Relaxed structures: CuHfTiSb3

In CuHfTiSb3, every Sb atom was replaced by P, As or Bi. Each began in the structure of CuHfTiSb3, and the atoms and the lattice relaxed within its symmetry.

CuHfTiSb3 (Pmm2), relaxed in LDA (SIESTA):
{"group": "Pmm2", "cell": {"a": 3.745, "b": 3.843, "c": 8.242}, "sites": [["Cu", "1a", 0, 0, 0.9845], ["Hf", "1c", 0.5, 0, 0.2607], ["Sb", "1b", 0, 0.5, 0.3852], ["Sb", "1c", 0.5, 0, 0.6364], ["Sb", "1d", 0.5, 0.5, 0.9955], ["Ti", "1b", 0, 0.5, 0.7377]]}

CuHfTiP3 (Pmm2), unstable to distortion according to a learned potential, relaxed in LDA (SIESTA):
{"group": "Pmm2", "cell": {"a": 3.393, "b": 3.444, "c": 7.533}, "sites": [["Cu", "1a", 0, 0, 0.9854], ["Hf", "1c", 0.5, 0, 0.2739], ["P", "1b", 0, 0.5, 0.3859], ["P", "1c", 0.5, 0, 0.6368], ["P", "1d", 0.5, 0.5, 0.9942], ["Ti", "1b", 0, 0.5, 0.7238]]}

CuHfTiAs3 (Pmm2), relaxed in LDA (SIESTA):
{"group": "Pmm2", "cell": {"a": 3.524, "b": 3.597, "c": 7.717}, "sites": [["As", "1b", 0, 0.5, 0.3811], ["As", "1c", 0.5, 0, 0.6401], ["As", "1d", 0.5, 0.5, 0.995], ["Cu", "1a", 0, 0, 0.9852], ["Hf", "1c", 0.5, 0, 0.2703], ["Ti", "1b", 0, 0.5, 0.7282]]}

CuHfTiBi3 (Pmm2), relaxed in LDA (SIESTA):
{"group": "Pmm2", "cell": {"a": 3.852, "b": 3.986, "c": 8.426}, "sites": [["Bi", "1b", 0, 0.5, 0.3822], ["Bi", "1c", 0.5, 0, 0.6406], ["Bi", "1d", 0.5, 0.5, 0.9973], ["Cu", "1a", 0, 0, 0.9812], ["Hf", "1c", 0.5, 0, 0.2585], ["Ti", "1b", 0, 0.5, 0.7402]]}

CuHfTiBi3 (Pmm2), held on the lattice of CuHfTiSb3, relaxed in PBEsol (VASP):
{"group": "Pmm2", "cell": {"a": 3.76, "b": 3.847, "c": 8.332}, "sites": [["Bi", "1b", 0, 0.5, 0.3863], ["Bi", "1c", 0.5, 0, 0.6357], ["Bi", "1d", 0.5, 0.5, 0.9951], ["Cu", "1a", 0, 0, 0.9854], ["Hf", "1c", 0.5, 0, 0.2585], ["Ti", "1b", 0, 0.5, 0.7389]]}

CuHfTiBi3 (Pmm2), held on the lattice of CuHfTiSb3, relaxed in LDA (SIESTA):
{"group": "Pmm2", "cell": {"a": 3.745, "b": 3.843, "c": 8.243}, "sites": [["Bi", "1b", 0, 0.5, 0.3846], ["Bi", "1c", 0.5, 0, 0.6383], ["Bi", "1d", 0.5, 0.5, 0.9962], ["Cu", "1a", 0, 0, 0.983], ["Hf", "1c", 0.5, 0, 0.2584], ["Ti", "1b", 0, 0.5, 0.7394]]}
